Relaxed structures: InGaO3

Hydrostatic pressure was applied to InGaO3. The atoms and the lattice relaxed at each pressure.

InGaO3 (I4/mcm), at 3 GPa, relaxed in PBE (Quantum ESPRESSO):
{"group": "I4/mcm", "cell": {"a": 5.484, "c": 7.342}, "sites": [["Ga", "4c", 0, 0, 0], ["In", "4b", 0, 0.5, 0.25], ["O", "4a", 0, 0, 0.25], ["O", "8h", 0.1657, 0.3343, 0]]}

InGaO3 (I4/mcm), at 6 GPa, relaxed in PBE (Quantum ESPRESSO):
{"group": "I4/mcm", "cell": {"a": 5.431, "c": 7.345}, "sites": [["Ga", "4c", 0, 0, 0], ["In", "4b", 0, 0.5, 0.25], ["O", "4a", 0, 0, 0.25], ["O", "8h", 0.166, 0.334, 0]]}

InGaO3 (I4/mcm), at 9 GPa, relaxed in PBE (Quantum ESPRESSO):
{"group": "I4/mcm", "cell": {"a": 5.385, "c": 7.344}, "sites": [["Ga", "4c", 0, 0, 0], ["In", "4b", 0, 0.5, 0.25], ["O", "4a", 0, 0, 0.25], ["O", "8h", 0.1663, 0.3337, 0]]}

InGaO3 (I4/mcm), at 12 GPa, relaxed in PBE (Quantum ESPRESSO):
{"group": "I4/mcm", "cell": {"a": 5.344, "c": 7.34}, "sites": [["Ga", "4c", 0, 0, 0], ["In", "4b", 0, 0.5, 0.25], ["O", "4a", 0, 0, 0.25], ["O", "8h", 0.1666, 0.3334, 0]]}
